Crystal record: Hf2CoAl3 (P63/mmc)

The starting structure is Materials Project mp-1224377.

Method
VASP relaxed the atoms and the lattice in PBE, with PBE PAW potentials (Al, Co, Hf_pv), a 520 eV cutoff, Gaussian smearing of 0.1 eV and 6×6×3 k-points along the computed cell's own vectors. The spins are collinear and spin–orbit coupling is left out, so no moment has an orbital part. An atom's moment is the part within a sphere round it, so the atoms' moments needn't add up to the cell's. In a test, such moments on V to Ni lay typically 0.2 to 0.4 μB from measured ordered moments. In a test, a search of spin orders like the one below ended with antiparallel spins for three in four known antiferromagnets, and with parallel ones for seven in eight ferromagnets.

Computing times, on virtual CPUs of a shared server
Method | k-points | Work | Runs | Total CPU time
PBE (VASP) | 6×6×3 | 1 cell of 12 atoms, relaxed | 7 | 2.9 h
A total includes any relaxation, mostly from another method's geometry, and further runs for band edges, spin states, other properties or references, whose cells and meshes can differ.

The PBE formation energy is against the pure elements, each relaxed by the same method, and has no fitted corrections. In a test on known compounds, such values lay typically 0.05 eV per atom from measured enthalpies, and over 0.18 in one case of ten. It doesn't show whether the crystal is stable against other compounds.

Structure
The crystal is hexagonal (P63/mmc). Its 12-atom cell in POSCAR format:
Hf2CoAl3
1.0
5.229 0 0
-2.6145 4.5284 0
0 0 8.2373
Al Co Hf
6 2 4
Direct
0.8339 0.1661 0.75
0.8339 0.6679 0.75
0.3321 0.1661 0.75
0.1661 0.8339 0.25
0.1661 0.3321 0.25
0.6679 0.8339 0.25
0 0 0
0 0 0.5
0.3333 0.6667 0.9394
0.6667 0.3333 0.0606
0.6667 0.3333 0.4394
0.3333 0.6667 0.5606

Spin moments in μB, in the same order of atoms:
PBE: 0.00 0.00 0.00 0.00 0.00 0.00 0.65 0.65 0.20 0.20 0.20 0.20

Results
Property | Method and value
Net spin moment of the 12-atom cell | PBE gives 2.52 μB
Formation energy | PBE gives −0.489 eV/atom
Volume | PBE gives 16.25 Å³ per atom

In PBE the state given has parallel spins, and no gap or one of under 0.1 eV. Its spins started with sizes of 2.5 μB on Co. The crystal was first relaxed from a start with parallel spins, and two other patterns of signs were then tried at that geometry. The first state is the one given. The nearest other had antiparallel spins that cancel, and lay 17 meV per atom of Co above it. An order that wasn't tried may lie lower. The relaxation kept the symmetry of the atoms and their starting spins. Any distortions of under 0.02 Å were then averaged out.